Hf2Ti2CN (P2)

This crystal was built from Ti4CN (I-4m2; itself made from Ti2N by substitution) by making a 2 + 2 superlattice of Ti and Hf (110) planes.

How was it computed?
PBEsol: plane-wave DFT (VASP), gave the structure
MACE-MPA-0: machine-learned potential, relaxed for itself

Computing times, on virtual CPUs of a shared server
Method | k-points | One run
PBEsol (VASP) | 7×7×6 | 4.8 min on 8 CPUs
MACE-MPA-0 | n/a | under 1 s on 1 CPU
One run is the wall time to compute the 12-atom cell from scratch, at fixed geometry with those k-points, plus any analysis of its bands, orbitals and charges, which differs between methods.

The density of states is a broadened average over interpolated bands, and can be 20% or more from the value at the Fermi level itself. The formation energy's elemental references include diamond-cubic C.

Where are the atoms?
The crystal is monoclinic (P2). Its primitive cell in POSCAR format:
Hf2Ti2CN
1.0
5.4899 0.0286 0
-2.0758 5.0691 0
0 0 6.1045
C N Hf Ti
2 2 4 4
Direct
0 0.5 0.2361
0.5 0 0.7664
0 0 0.9859
0.5 0.5 0.5124
0.2436 0.2607 0.2445
0.7418 0.2649 0.5056
0.7564 0.7393 0.2445
0.2582 0.7351 0.5056
0.7288 0.7671 0.7538
0.2253 0.7661 0.9957
0.2712 0.2329 0.7538
0.7747 0.2339 0.9957

What does the calculation predict?
Property | PBEsol | MACE-MPA-0
Formation energy (eV/atom) | −1.024 | −0.946
Volume per atom (Å³) | 14.19 | 14.45
Bulk modulus (GPa) | n/a | 171
Density of states within 0.4 eV of E_F (states/eV per atom) | 0.54 | n/a

It has no band gap in PBEsol, and the states at the Fermi level are mainly Ti d and Hf d.

What is known of its stability?
At 0 K, MACE-MPA-0 finds no imaginary vibration in a supercell of 48 atoms.